Crystal record: CrCu3 (Fm-3m)

This crystal was modelled from VNi3 (I4/mmm) by replacing Ni by Cu, then replacing V by Cr.

Structure relaxed by r2SCAN in our DFT code. Relaxed separately: the hybrid HSE06 (our DFT code), PBEsol (our DFT code) and the machine-learned potential MACE-MPA-0.

Computing times, on virtual CPUs of a shared Intel Xeon server
Method | k-points | One run
r2SCAN (our DFT code) | 12×12×12 | 82 s on 1 CPU
r2SCAN (VASP) | 12×12×12 | not given
PBEsol (our DFT code) | 12×12×12 | 57 s on 1 CPU
r2SCAN+SOC (VASP) | 12×12×12 | not given
MS-PBEl (VASP) | 12×12×12 | not given
rSCAN (GPAW) | 12×12×12 | not given
HSE06 (our DFT code) | 10×10×10 | 74 s on 12 CPUs
RPA@PBEsol (VASP) | n/a | not given
MACE-MPA-0 | n/a | under 1 s on 1 CPU
One run is the wall time to compute the 4-atom cell from scratch, at fixed geometry with those k-points, plus any analysis of its bands, orbitals and charges, which differs between methods. The RPA's time for a cell covers about twenty starts of its program, on the primitive cell and several k-meshes, which count as one run.

A machine-learned potential finds that this structure, once disturbed, distorts and gains at least 40 meV per atom. r2SCAN tends to overstate a metal's moments. HSE06 tends to make a metal's bands too wide and its moments too large, so a GGA is often nearer to measurement. The density of states is a broadened average over interpolated bands, and can be 20% or more from the value at the Fermi level itself. Bulk CrCu3 was computed with parallel spins. At its relaxed geometry under PBEsol, the lower of two antiparallel starts ends about 80 meV per magnetic atom lower, so the moment, gap and stability given are not the ground state's.

data_CrCu3
_symmetry_space_group_name_H-M 'Fm-3m'
_symmetry_Int_Tables_number 225
_cell_length_a 5.841
_cell_length_b 5.841
_cell_length_c 5.841
_cell_angle_alpha 90
_cell_angle_beta 90
_cell_angle_gamma 90
loop_
_atom_site_label
_atom_site_fract_x
_atom_site_fract_y
_atom_site_fract_z
Cr1 0 0 0
Cu1 0 0 0.5
Cu2 0.25 0.25 0.25

Property | r2SCAN | HSE06 | PBEsol | MACE-MPA-0
Formation energy (eV/atom) | 0.187 | 0.149 | 0.299 | 0.242
Spin moment per atom (μB) | 0.96 | 1.05 | 0.85 | n/a
Volume per atom (Å³) | 12.46 | 13.23 | 12.03 | 12.82
Bulk modulus (GPa) | n/a | n/a | 142 | n/a
Density of states at E_F (states/eV per atom) | 0.39 | 0.31 | 0.64 | n/a
Shear modulus (GPa) | n/a | n/a | 36 | n/a

It has no band gap in r2SCAN. It has none in HSE06 either.

At 0 K, r2SCAN finds no imaginary vibration at the zone centre, though HSE06 finds it unstable against strain. In r2SCAN it is unstable against its elements. The RPA's numerical error is about 5 meV per atom in a crystal with a clear gap and 15 in one without (40 in a magnetic metal), or at times three times that, so it doesn't resolve smaller differences. Its formation energies count from magnetic elements whose own energies can be 0.1 to 0.2 eV per atom off. In RPA@PBEsol (VASP), at the r2SCAN geometry and so with some strain energy, this crystal's formation energy from the elements is 0.225 eV/atom.